Sc3Hf2ZrP6 (C2/m)

Sc3Hf2ZrP6 was derived from ScHfP2 (R-3m) by replacing 33.3% of the Hf by Zr in an ordered pattern.

How was it computed?
The geometry is from r2SCAN (500 eV cutoff) under symmetry constraints. Values from the hybrid HSE06 and PBEsol follow a separate relaxation.

Computing times, on virtual CPUs of a shared Intel Xeon server
Method | k-points | One run
r2SCAN | 6×6×6 | 3.3 min on 1 CPU
PBEsol | 6×6×6 | 2.5 min on 1 CPU
r2SCAN+D3(BJ)+SOC | 6×6×6 | 3 min on 4 CPUs
HSE06 | 6×6×6 | 2.5 min on 8 CPUs
One run is the wall time to compute the 12-atom cell from scratch, at fixed geometry with those k-points, plus any analysis of its bands, orbitals and charges, which differs between methods.

The formation energy's elemental references include orthorhombic P. HSE06 tends to make a metal's bands too wide and its moments too large, so a GGA is often nearer to measurement. The density of states is a broadened average over interpolated bands, and can be 20% or more from the value at the Fermi level itself.

Where are the atoms?
data_Sc3Hf2ZrP6
_symmetry_space_group_name_H-M 'C2/m'
_symmetry_Int_Tables_number 12
_cell_length_a 6.452
_cell_length_b 11.168
_cell_length_c 6.482
_cell_angle_alpha 90
_cell_angle_beta 109.41
_cell_angle_gamma 90
loop_
_atom_site_label
_atom_site_fract_x
_atom_site_fract_y
_atom_site_fract_z
P1 0.2466 0 0.7482
P2 0.2489 0.168 0.2511
Sc1 0 0 0
Sc2 0 0.3341 0
Zr1 0 0.5 0.5
Hf1 0 0.1671 0.5

What is known of its stability?
At 0 K, r2SCAN finds no imaginary vibration at the zone centre.

What does the calculation predict?
Property | Method and value
Formation energy (eV/atom) | r2SCAN gives −1.605, HSE06 gives −1.597, PBEsol gives −1.494
Volume per atom (Å³) | r2SCAN gives 18.35, HSE06 gives 18.19, PBEsol gives 17.75
Bulk modulus (GPa) | PBEsol gives 126
Density of states within 0.4 eV of E_F (states/eV per atom) | r2SCAN gives 0.34, HSE06 gives 0.29, PBEsol gives 0.35
Shear modulus (GPa) | PBEsol gives 78
Debye temperature from elasticity (K) | PBEsol gives 456

It has no band gap in r2SCAN, and the states at the Fermi level are mainly Sc d, Hf d and Zr d. It has none in HSE06 either.